Relaxed structures: BiSI

In BiSI, one S atom in 8 was replaced by P, Cl or Se. All runs used one cell of 24 atoms, in which the atoms and the lattice relaxed.

BiSI (Pnma), relaxed in PBE+D3(BJ) (GPAW):
{"group": "Pnma", "cell": {"a": 8.454, "b": 4.159, "c": 10.172}, "sites": [["Bi", "4c", 0.1384, 0.25, 0.8775], ["I", "4c", 0.0068, 0.25, 0.3319], ["S", "4c", 0.1602, 0.75, 0.053]]}

P substituting for S in BiSI (Pnma), 1 in 8, spin-polarized, relaxed in PBE+D3(BJ) (GPAW):
24
Lattice="0 -8.3219 0 8.4258 0 -0.0492 -0.0585 4.161 10.2118" pbc="T T T"
P 7.07 -5.201 0.423
S 7.076 -1.04 0.48
Bi 1.184 -1.04 1.209
Bi 1.174 -5.201 1.277
I 4.252 -7.272 1.712
I 4.252 -3.13 1.712
I 8.339 -3.109 3.312
I 8.339 1.029 3.312
Bi 5.399 -5.201 3.925
Bi 5.384 -1.04 3.887
S 2.851 -5.201 4.532
S 2.839 -1.04 4.518
S 5.524 -3.118 5.681
S 5.524 1.038 5.681
Bi 2.963 -3.121 6.319
Bi 2.963 1.04 6.319
I 0.096 -5.201 6.746
I 0.024 -1.04 6.822
I 4.173 -1.04 8.467
I 4.137 3.121 8.488
Bi 7.152 -3.148 8.895
Bi 7.152 1.068 8.895
S 1.27 -3.111 9.671
S 1.27 1.031 9.671

Cl substituting for S in BiSI (Pnma), 1 in 8, spin-polarized, relaxed in PBE+D3(BJ) (GPAW):
24
Lattice="0 -8.4266 0 8.3954 0 -0.0419 -0.0504 4.2133 10.1209" pbc="T T T"
Cl 7.02 -5.267 0.491
S 7.029 -1.053 0.472
Bi 1.519 -5.267 1.313
Bi 1.161 -1.053 1.264
I 4.138 -7.373 1.679
I 4.138 -3.161 1.679
I 8.315 -3.169 3.301
I 8.315 1.063 3.301
Bi 5.43 -1.053 3.839
Bi 5.364 -5.267 3.851
S 2.805 -5.267 4.472
S 2.855 -1.053 4.466
S 5.505 -3.173 5.588
S 5.505 1.066 5.588
Bi 2.963 -3.131 6.231
Bi 2.963 1.024 6.231
I 8.345 -5.267 6.76
I -0.013 -1.053 6.785
I 4.154 -1.053 8.345
I 4.154 3.16 8.377
Bi 7.168 -3.228 8.799
Bi 7.168 1.121 8.799
S 1.267 -3.121 9.637
S 1.267 1.015 9.637

Se substituting for S in BiSI (Pnma), 1 in 8, relaxed in PBE+D3(BJ) (GPAW):
24
Lattice="0 -8.329 0 8.481 0 -0.0463 -0.0561 4.1645 10.2245" pbc="T T T"
Se 7.02 -5.206 0.542
S 7.117 -1.041 0.453
Bi 1.151 -1.041 1.247
Bi 1.192 -5.206 1.266
I 4.16 -7.305 1.726
I 4.16 -3.106 1.726
I 8.408 -3.112 3.341
I 8.408 1.03 3.341
Bi 5.384 -5.206 3.863
Bi 5.392 -1.041 3.863
S 2.862 -5.206 4.551
S 2.866 -1.041 4.559
S 5.57 -3.128 5.644
S 5.57 1.046 5.644
Bi 3.034 -3.124 6.341
Bi 3.034 1.042 6.341
I 0.079 -5.206 6.788
I 0.044 -1.041 6.824
I 4.227 -1.041 8.468
I 4.246 3.123 8.48
Bi 7.279 -3.152 8.875
Bi 7.279 1.069 8.875
S 1.307 -3.119 9.691
S 1.307 1.036 9.691

Se substituting for S in BiSI (Pnma), 1 in 8, relaxed in r2SCAN+D3(BJ) (VASP):
24
Lattice="0 -8.3488 0 8.6208 0 -0.0361 -0.0437 4.1744 10.4329" pbc="T T T"
S 7.247 -1.044 0.419
Se 7.14 -5.218 0.504
Bi 1.122 -5.218 1.312
Bi 1.091 -1.044 1.288
I 4.199 -7.321 1.801
I 4.199 -3.115 1.801
I 8.526 -3.118 3.387
I 8.526 1.031 3.387
Bi 5.394 -5.218 3.923
Bi 5.399 -1.044 3.927
S 2.922 -5.218 4.705
S 2.925 -1.044 4.716
S 5.662 -3.137 5.696
S 5.662 1.049 5.696
Bi 3.179 -3.133 6.485
Bi 3.179 1.046 6.485
I 0.12 -5.218 6.973
I 0.079 -1.044 7.005
I 4.337 -1.044 8.602
I 4.361 3.131 8.615
Bi 7.497 -3.157 9.063
Bi 7.497 1.07 9.063
S 1.332 -3.124 9.954
S 1.332 1.037 9.954
